Relaxed structures: Ca2RhPdSn4

One point defect at a time was put into Ca2RhPdSn4: Ca-on-Rh antisite; Sn-on-Pd antisite; Rh-on-Sn antisite (next to 5 Ca, 2 Pd, 1 Rh and 4 Sn). The perfect cell has 32 atoms. Its lattice was held, and the atoms relaxed.

Ca2RhPdSn4 (Amm2), relaxed in r2SCAN:
{"group": "Amm2", "cell": {"a": 7.502, "b": 4.392, "c": 11.024}, "sites": [["Ca", "2a", 0, 0, 0.9998], ["Ca", "2b", 0.5, 0, 0.8651], ["Pd", "2b", 0.5, 0, 0.1409], ["Rh", "2a", 0, 0, 0.7251], ["Sn", "4c", 0.2003, 0, 0.2891], ["Sn", "4c", 0.2935, 0, 0.5775]]}

A neutral Ca-on-Rh antisite in Ca2RhPdSn4 (Amm2), 32-atom cell, relaxed in r2SCAN:
{"group": "Cmm2", "cell": {"a": 8.783, "b": 15.004, "c": 11.024}, "sites": [["Ca", "2a", 0, 0, 0.2777], ["Ca", "2a", 0, 0, 0.9842], ["Ca", "2b", 0, 0.5, 0.9954], ["Ca", "4c", 0.25, 0.25, 0.6403], ["Ca", "4d", 0.2426, 0.5, 0.5082], ["Ca", "4e", 0, 0.2356, 0.133], ["Pd", "4c", 0.25, 0.25, 0.359], ["Pd", "4e", 0, 0.2469, 0.8585], ["Rh", "2b", 0, 0.5, 0.2754], ["Rh", "4d", 0.2495, 0.5, 0.7749], ["Sn", "4e", 0, 0.1003, 0.7111], ["Sn", "4e", 0, 0.1565, 0.4472], ["Sn", "4e", 0, 0.3522, 0.4242], ["Sn", "4e", 0, 0.3986, 0.7127], ["Sn", "8f", 0.2279, 0.3923, 0.1965], ["Sn", "8f", 0.245, 0.3526, 0.9219]]}

A neutral Ca-on-Rh antisite in Ca2RhPdSn4 (Amm2), 32-atom cell, relaxed in PBEsol:
{"group": "Cmm2", "cell": {"a": 8.719, "b": 14.926, "c": 10.889}, "sites": [["Ca", "2a", 0, 0, 0.2754], ["Ca", "2a", 0, 0, 0.9828], ["Ca", "2b", 0, 0.5, 0.9952], ["Ca", "4c", 0.25, 0.25, 0.6409], ["Ca", "4d", 0.2443, 0.5, 0.5066], ["Ca", "4e", 0, 0.2353, 0.1334], ["Pd", "4c", 0.25, 0.25, 0.3595], ["Pd", "4e", 0, 0.2471, 0.8585], ["Rh", "2b", 0, 0.5, 0.2774], ["Rh", "4d", 0.2492, 0.5, 0.7746], ["Sn", "4e", 0, 0.1006, 0.71], ["Sn", "4e", 0, 0.1559, 0.4451], ["Sn", "4e", 0, 0.3526, 0.4265], ["Sn", "4e", 0, 0.3982, 0.7111], ["Sn", "8f", 0.2274, 0.3919, 0.1976], ["Sn", "8f", 0.2453, 0.3529, 0.9226]]}

A neutral Sn-on-Pd antisite in Ca2RhPdSn4 (Amm2), 32-atom cell, relaxed in r2SCAN:
{"group": "Cmm2", "cell": {"a": 8.783, "b": 15.004, "c": 11.024}, "sites": [["Ca", "2a", 0, 0, 0.1524], ["Ca", "2b", 0, 0.5, 0.1367], ["Ca", "4c", 0.25, 0.25, 0.4943], ["Ca", "4d", 0.2454, 0, 0.637], ["Ca", "4e", 0, 0.2349, 0.0031], ["Pd", "2b", 0, 0.5, 0.8568], ["Pd", "4d", 0.2499, 0.5, 0.3638], ["Rh", "4c", 0.25, 0.25, 0.7713], ["Rh", "4e", 0, 0.2488, 0.2747], ["Sn", "2a", 0, 0, 0.8703], ["Sn", "4e", 0, 0.1037, 0.4236], ["Sn", "4e", 0, 0.158, 0.6972], ["Sn", "4e", 0, 0.3525, 0.7001], ["Sn", "4e", 0, 0.3966, 0.4223], ["Sn", "8f", 0.2264, 0.3886, 0.9265], ["Sn", "8f", 0.2474, 0.3506, 0.2119]]}

A neutral Sn-on-Pd antisite in Ca2RhPdSn4 (Amm2), 32-atom cell, relaxed in PBEsol:
{"group": "Cmm2", "cell": {"a": 8.719, "b": 14.926, "c": 10.889}, "sites": [["Ca", "2a", 0, 0, 0.1525], ["Ca", "2b", 0, 0.5, 0.1374], ["Ca", "4c", 0.25, 0.25, 0.4937], ["Ca", "4d", 0.2453, 0, 0.6376], ["Ca", "4e", 0, 0.234, 0.0018], ["Pd", "2b", 0, 0.5, 0.8547], ["Pd", "4d", 0.2497, 0.5, 0.3635], ["Rh", "4c", 0.25, 0.25, 0.7715], ["Rh", "4e", 0, 0.2488, 0.2743], ["Sn", "2a", 0, 0, 0.8706], ["Sn", "4e", 0, 0.1038, 0.4242], ["Sn", "4e", 0, 0.1572, 0.6972], ["Sn", "4e", 0, 0.3525, 0.6994], ["Sn", "4e", 0, 0.3962, 0.4231], ["Sn", "8f", 0.2252, 0.3887, 0.9281], ["Sn", "8f", 0.2474, 0.3511, 0.211]]}

A neutral Rh-on-Sn antisite (next to 5 Ca, 2 Pd, 1 Rh and 4 Sn) in Ca2RhPdSn4 (Amm2), 32-atom cell, relaxed in r2SCAN:
32
Lattice="-7.502 4.3917 0 7.502 4.3917 0 0 0 -11.024" pbc="T T T"
Ca -7.484 4.392 -11.018
Ca 0.051 4.392 -10.967
Ca -3.793 4.392 -9.49
Ca 3.723 4.392 -9.543
Sn -1.5 2.221 -8.71
Sn -1.5 6.562 -8.71
Sn 1.486 2.105 -8.531
Sn 1.486 6.678 -8.531
Rh 7.434 4.392 -7.981
Rh -0.039 4.392 -7.914
Pd 3.779 2.266 -7.128
Pd 3.779 6.517 -7.128
Sn 5.283 4.392 -6.364
Sn -2.405 4.392 -6.319
Sn 2.192 4.392 -6.349
Rh -5.239 4.392 -6.132
Ca 0.065 2.1 -5.539
Ca 0.065 6.683 -5.539
Ca -3.761 2.23 -4.104
Ca -3.761 6.554 -4.104
Sn -5.976 4.392 -3.475
Sn -1.48 4.392 -3.217
Sn 1.519 4.392 -3.179
Sn 6.015 4.392 -3.143
Rh 0.017 2.194 -2.488
Rh 0.017 6.589 -2.488
Pd -3.767 4.392 -1.608
Pd 3.754 4.392 -1.551
Sn -2.197 2.216 -0.879
Sn 2.216 2.165 -0.89
Sn -2.197 6.567 -0.879
Sn 2.216 6.618 -0.89

A neutral Rh-on-Sn antisite (next to 5 Ca, 2 Pd, 1 Rh and 4 Sn) in Ca2RhPdSn4 (Amm2), 32-atom cell, relaxed in PBEsol:
32
Lattice="-7.4632 4.3595 0 7.4632 4.3595 0 0 0 -10.8886" pbc="T T T"
Ca 0.052 4.359 -10.84
Ca -3.765 4.359 -9.366
Ca 3.707 4.359 -9.413
Sn -1.496 2.203 -8.615
Sn -1.496 6.516 -8.615
Sn 1.492 2.087 -8.438
Sn 1.492 6.632 -8.438
Rh 7.402 4.359 -7.876
Rh -0.038 4.359 -7.814
Pd 3.763 2.246 -7.032
Pd 3.763 6.473 -7.032
Sn 2.179 4.359 -6.253
Sn 5.259 4.359 -6.269
Sn -2.39 4.359 -6.23
Rh -5.225 4.359 -6.136
Ca 0.06 2.09 -5.479
Ca 0.06 6.629 -5.479
Ca -3.746 2.209 -4.038
Ca -3.746 6.51 -4.038
Sn -5.938 4.359 -3.442
Sn -1.484 4.359 -3.186
Sn 1.515 4.359 -3.146
Sn 5.977 4.359 -3.12
Rh 0.019 2.176 -2.461
Rh 0.019 6.543 -2.461
Pd -3.749 4.359 -1.589
Pd 3.734 4.359 -1.529
Sn 2.198 2.148 -0.855
Sn -2.183 2.2 -0.855
Sn -2.183 6.519 -0.855
Sn 2.198 6.571 -0.855
Ca -7.45 4.359 -0.003
